Relaxed structures: Ca2In

The crystal structure of Ca2In was changed from P-62m to Cmc21, I4/mmm or Cmcm. The composition was held, and the atoms and the lattice relaxed within each structure's symmetry.

Ca2In (P-62m), relaxed in BEEF-vdW (VASP):
{"group": "P-62m", "cell": {"a": 9.208, "c": 4.186}, "sites": [["Ca", "3f", 0, 0.394, 0], ["Ca", "3g", 0, 0.7313, 0.5], ["In", "1a", 0, 0, 0], ["In", "2d", "1/3", "2/3", 0.5]]}

Ca2In (Cmc21), relaxed in r2SCAN (our DFT code):
{"group": "Cmc2_1", "cell": {"a": 3.973, "b": 11.142, "c": 8.976}, "sites": [["Ca", "4a", 0, 0.06, 0.009], ["Ca", "4a", 0, 0.3279, 0.825], ["In", "4a", 0, 0.3819, 0.1997]]}

Ca2In (Cmc21), relaxed in PBEsol (our DFT code):
{"group": "Cmc2_1", "cell": {"a": 3.821, "b": 11.085, "c": 8.991}, "sites": [["Ca", "4a", 0, 0.0669, 0.009], ["Ca", "4a", 0, 0.3329, 0.8278], ["In", "4a", 0, 0.3806, 0.1968]]}

Ca2In (Cmc21), relaxed in BEEF-vdW (VASP):
{"group": "Cmc2_1", "cell": {"a": 3.924, "b": 11.496, "c": 9.147}, "sites": [["Ca", "4a", 0, 0.0638, 0.0082], ["Ca", "4a", 0, 0.3308, 0.8277], ["In", "4a", 0, 0.3814, 0.1978]]}

Ca2In (I4/mmm), relaxed in r2SCAN (our DFT code):
{"group": "I4/mmm", "cell": {"a": 3.857, "c": 13.442}, "sites": [["Ca", "4e", 0, 0, 0.3607], ["In", "2a", 0, 0, 0]]}

Ca2In (I4/mmm), relaxed in PBEsol (our DFT code):
{"group": "I4/mmm", "cell": {"a": 3.807, "c": 13.205}, "sites": [["Ca", "4e", 0, 0, 0.3591], ["In", "2a", 0, 0, 0]]}

Ca2In (I4/mmm), relaxed in BEEF-vdW (VASP):
{"group": "I4/mmm", "cell": {"a": 3.913, "c": 13.434}, "sites": [["Ca", "4e", 0, 0, 0.3576], ["In", "2a", 0, 0, 0]]}

Ca2In (Cmcm), relaxed in r2SCAN (our DFT code):
{"group": "Cmcm", "cell": {"a": 3.854, "b": 18.53, "c": 5.55}, "sites": [["Ca", "4c", 0, 0.0798, 0.75], ["Ca", "4c", 0, 0.2092, 0.25], ["In", "4c", 0, 0.4352, 0.75]]}

Ca2In (Cmcm), relaxed in PBEsol (our DFT code):
{"group": "Cmcm", "cell": {"a": 3.804, "b": 18.048, "c": 5.514}, "sites": [["Ca", "4c", 0, 0.0811, 0.75], ["Ca", "4c", 0, 0.2128, 0.25], ["In", "4c", 0, 0.4338, 0.75]]}
